Relaxed structures: InB2N2P

In InB2N2P, every P atom was replaced by As or Sb. Each began in the structure of InB2N2P, and the atoms and the lattice relaxed within its symmetry.

InB2N2As (P3m1), unstable to distortion according to a learned potential, relaxed in r2SCAN+D3(BJ) (VASP):
{"group": "P3m1", "cell": {"a": 2.691, "c": 10.254}, "sites": [["As", "1a", 0, 0, 0.2052], ["B", "1a", 0, 0, 0.4169], ["B", "1c", "2/3", "1/3", 0.619], ["In", "1b", "1/3", "2/3", 0.884], ["N", "1b", "1/3", "2/3", 0.6631], ["N", "1c", "2/3", "1/3", 0.4619]]}

InB2N2As (P3m1), unstable to distortion according to a learned potential, relaxed in rev-vdW-DF2 (VASP):
{"group": "P3m1", "cell": {"a": 2.705, "c": 10.324}, "sites": [["As", "1a", 0, 0, 0.2051], ["B", "1a", 0, 0, 0.4177], ["B", "1c", "2/3", "1/3", 0.619], ["In", "1b", "1/3", "2/3", 0.8838], ["N", "1b", "1/3", "2/3", 0.6624], ["N", "1c", "2/3", "1/3", 0.4621]]}

InB2N2Sb (P3m1), unstable to distortion according to a learned potential, relaxed in r2SCAN+D3(BJ) (VASP):
{"group": "P3m1", "cell": {"a": 2.787, "c": 10.748}, "sites": [["B", "1a", 0, 0, 0.4276], ["B", "1c", "2/3", "1/3", 0.6186], ["In", "1b", "1/3", "2/3", 0.8712], ["N", "1b", "1/3", "2/3", 0.6597], ["N", "1c", "2/3", "1/3", 0.4686], ["Sb", "1a", 0, 0, 0.2042]]}

InB2N2Sb (P3m1), unstable to distortion according to a learned potential, relaxed in rev-vdW-DF2 (VASP):
{"group": "P3m1", "cell": {"a": 2.801, "c": 10.774}, "sites": [["B", "1a", 0, 0, 0.4277], ["B", "1c", "2/3", "1/3", 0.6187], ["In", "1b", "1/3", "2/3", 0.8723], ["N", "1b", "1/3", "2/3", 0.6594], ["N", "1c", "2/3", "1/3", 0.4685], ["Sb", "1a", 0, 0, 0.2034]]}
